CaCdOTe (Cmcm)

CaCdOTe was derived from SrZnOTe (Cmcm; itself made from BaZnOS by substitution) by replacing Zn by Cd, then replacing Sr by Ca.

The geometry is from rev-vdW-DF2 (VASP, 520 eV cutoff) under symmetry constraints.

Computing times, on virtual CPUs of a shared server
Method | k-points | One run
rev-vdW-DF2 (VASP) | 9×9×6 | 2.7 min on 12 CPUs
One run is the wall time to compute the 8-atom cell from scratch, at fixed geometry with those k-points, plus any analysis of its bands, orbitals and charges, which differs between methods.

A machine-learned potential finds that this structure, once disturbed, distorts and gains at least 209 meV per atom.

The crystal is orthorhombic (Cmcm). Its primitive cell in POSCAR format:
CaCdOTe
1.0
2.0341 -7.1064 0
2.0341 7.1064 0
0 0 6.2755
O Cd Ca Te
2 2 2 2
Direct
0.5 0.5 0
0.5 0.5 0.5
0.3904 0.6096 0.75
0.6096 0.3904 0.25
0.9217 0.0783 0.25
0.0783 0.9217 0.75
0.7675 0.2325 0.75
0.2325 0.7675 0.25

Ca has 4 O at 2.80 Å; Cd has 2 O at 2.21 and 2 Te at 2.68 Å.

Formation energy (eV/atom): rev-vdW-DF2 gives −1.224
Volume per atom (Å³): rev-vdW-DF2 gives 22.68

It has no band gap in rev-vdW-DF2.